Relaxed structures: Al3B5N8

In Al3B5N8, every N atom was replaced by P, As or Sb. Each began in the structure of Al3B5N8, and the atoms and the lattice relaxed within its symmetry.

Al3B5N8 (Pm), unstable to distortion according to a learned potential, relaxed in rev-vdW-DF2 (VASP):
{"group": "Pm", "cell": {"a": 7.752, "b": 2.673, "c": 8.783, "beta": 110.39}, "sites": [["Al", "1a", 0.0812, 0, 0.8706], ["Al", "1a", 0.9158, 0, 0.1111], ["Al", "1b", 0.0996, 0.5, 0.4482], ["B", "1a", 0.3929, 0, 0.6808], ["B", "1a", 0.6056, 0, 0.3546], ["B", "1b", 0.3804, 0.5, 0.1194], ["B", "1b", 0.6668, 0.5, 0.8532], ["B", "1b", 0.8313, 0.5, 0.586], ["N", "1a", 0.0131, 0, 0.3193], ["N", "1a", 0.4621, 0, 0.1964], ["N", "1a", 0.5784, 0, 0.7986], ["N", "1a", 0.9141, 0, 0.657], ["N", "1b", 0.221, 0.5, 0.9771], ["N", "1b", 0.3067, 0.5, 0.6252], ["N", "1b", 0.6767, 0.5, 0.4336], ["N", "1b", 0.8544, 0.5, 0.9689]]}

Al3B5N8 (Pm), unstable to distortion according to a learned potential, relaxed in LDA (CP2K):
{"group": "Pm", "cell": {"a": 7.719, "b": 2.644, "c": 8.662, "beta": 110.61}, "sites": [["Al", "1a", 0.0794, 0, 0.8724], ["Al", "1a", 0.9176, 0, 0.1105], ["Al", "1b", 0.0971, 0.5, 0.4487], ["B", "1a", 0.3912, 0, 0.6807], ["B", "1a", 0.6083, 0, 0.3539], ["B", "1b", 0.3803, 0.5, 0.1199], ["B", "1b", 0.6669, 0.5, 0.8523], ["B", "1b", 0.8339, 0.5, 0.5862], ["N", "1a", 0.0107, 0, 0.3197], ["N", "1a", 0.4626, 0, 0.1957], ["N", "1a", 0.5781, 0, 0.798], ["N", "1a", 0.9161, 0, 0.6573], ["N", "1b", 0.2178, 0.5, 0.9788], ["N", "1b", 0.3046, 0.5, 0.6253], ["N", "1b", 0.6797, 0.5, 0.4326], ["N", "1b", 0.8557, 0.5, 0.9679]]}

Al3B5As8 (Pm), unstable to distortion according to a learned potential, relaxed in rev-vdW-DF2 (VASP):
{"group": "Pm", "cell": {"a": 8.428, "b": 3.488, "c": 9.29, "beta": 92.56}, "sites": [["Al", "1a", 0.0235, 0, 0.9265], ["Al", "1a", 0.8457, 0, 0.2177], ["Al", "1b", 0.0769, 0.5, 0.4499], ["As", "1a", 0.1422, 0, 0.274], ["As", "1a", 0.4488, 0, 0.1595], ["As", "1a", 0.6118, 0, 0.7983], ["As", "1a", 0.8735, 0, 0.6817], ["As", "1b", 0.2331, 0.5, 0.9027], ["As", "1b", 0.3051, 0.5, 0.6391], ["As", "1b", 0.6357, 0.5, 0.4426], ["As", "1b", 0.8356, 0.5, 0.0276], ["B", "1a", 0.4343, 0, 0.6489], ["B", "1a", 0.621, 0, 0.3183], ["B", "1b", 0.4467, 0.5, 0.0308], ["B", "1b", 0.611, 0.5, 0.9254], ["B", "1b", 0.8551, 0.5, 0.5568]]}

Al3B5As8 (Pm), unstable to distortion according to a learned potential, relaxed in LDA (CP2K):
{"group": "Pm", "cell": {"a": 8.318, "b": 3.428, "c": 9.055, "beta": 92.57}, "sites": [["Al", "1a", 0.0249, 0, 0.9344], ["Al", "1a", 0.8426, 0, 0.2223], ["Al", "1b", 0.0782, 0.5, 0.4467], ["As", "1a", 0.1422, 0, 0.2675], ["As", "1a", 0.4471, 0, 0.1593], ["As", "1a", 0.6129, 0, 0.7969], ["As", "1a", 0.8766, 0, 0.6834], ["As", "1b", 0.2331, 0.5, 0.9009], ["As", "1b", 0.3075, 0.5, 0.6365], ["As", "1b", 0.6357, 0.5, 0.4452], ["As", "1b", 0.8335, 0.5, 0.0298], ["B", "1a", 0.4371, 0, 0.6444], ["B", "1a", 0.6162, 0, 0.3208], ["B", "1b", 0.4447, 0.5, 0.0303], ["B", "1b", 0.6112, 0.5, 0.9244], ["B", "1b", 0.8565, 0.5, 0.5573]]}
